Relaxed structures: GaAl2N3

In GaAl2N3, one Al atom in 16 (site 2 of 2) was replaced by Ge or Er. All runs used one cell of 48 atoms, in which the atoms and the lattice relaxed.

GaAl2N3 (P63mc), relaxed in LAK (VASP):
{"group": "P6_3mc", "cell": {"a": 3.148, "c": 15.259}, "sites": [["Al", "2b", "1/3", "2/3", 0.0018], ["Al", "2b", "1/3", "2/3", 0.6649], ["Ga", "2b", "1/3", "2/3", 0.3337], ["N", "2b", "1/3", "2/3", 0.1264], ["N", "2b", "1/3", "2/3", 0.4639], ["N", "2b", "1/3", "2/3", 0.7893]]}

Ge substituting for Al (site 2 of 2) in GaAl2N3 (P63mc), 1 in 16, relaxed in PBE (VASP):
{"group": "P3m1", "cell": {"a": 6.339, "c": 15.377}, "sites": [["Al", "1a", 0, 0, 0.1645], ["Al", "1b", "1/3", "2/3", 0.0015], ["Al", "1b", "1/3", "2/3", 0.6662], ["Al", "3d", 0.0003, 0.5001, 0.5022], ["Al", "3d", 0.0008, 0.5004, 0.1637], ["Al", "3d", 0.3331, 0.1665, 0.0017], ["Al", "3d", 0.3367, 0.1683, 0.6671], ["Ga", "1a", 0, 0, 0.8342], ["Ga", "1b", "1/3", "2/3", 0.3329], ["Ga", "3d", 0.0002, 0.5001, 0.8349], ["Ga", "3d", 0.3359, 0.1679, 0.3313], ["Ge", "1a", 0, 0, 0.5012], ["N", "1a", 0, 0, 0.2895], ["N", "1a", 0, 0, 0.6302], ["N", "1a", 0, 0, 0.9637], ["N", "1b", "1/3", "2/3", 0.1255], ["N", "1b", "1/3", "2/3", 0.4639], ["N", "1b", "1/3", "2/3", 0.7903], ["N", "3d", 0.0018, 0.5009, 0.2882], ["N", "3d", 0.3331, 0.1666, 0.1261], ["N", "3d", 0.3341, 0.167, 0.7906], ["N", "3d", 0.3425, 0.1713, 0.4621], ["N", "3d", 0.5, 0, 0.6268], ["N", "3d", 0.5, 0, 0.9641]]}

Ge substituting for Al (site 2 of 2) in GaAl2N3 (P63mc), 1 in 16, relaxed in LAK (VASP):
{"group": "P3m1", "cell": {"a": 6.322, "c": 15.33}, "sites": [["Al", "1a", 0, 0, 0.1648], ["Al", "1b", "1/3", "2/3", 0.0017], ["Al", "1b", "1/3", "2/3", 0.6659], ["Al", "3d", 0, 0.5, 0.5025], ["Al", "3d", 0.0007, 0.5003, 0.1637], ["Al", "3d", 0.3329, 0.1665, 0.0018], ["Al", "3d", 0.3368, 0.1684, 0.667], ["Ga", "1a", 0, 0, 0.8336], ["Ga", "1b", "1/3", "2/3", 0.3327], ["Ga", "3d", 0.0006, 0.5003, 0.8347], ["Ga", "3d", 0.3365, 0.1683, 0.3318], ["Ge", "1a", 0, 0, 0.5016], ["N", "1a", 0, 0, 0.2896], ["N", "1a", 0, 0, 0.6308], ["N", "1a", 0, 0, 0.9636], ["N", "1b", "1/3", "2/3", 0.1255], ["N", "1b", "1/3", "2/3", 0.4642], ["N", "1b", "1/3", "2/3", 0.7897], ["N", "3d", 0.0001, 0.5, 0.9642], ["N", "3d", 0.0017, 0.5008, 0.2879], ["N", "3d", 0.333, 0.1665, 0.1261], ["N", "3d", 0.3344, 0.1672, 0.7901], ["N", "3d", 0.3448, 0.1724, 0.4625], ["N", "3d", 0.5, 0, 0.6267]]}
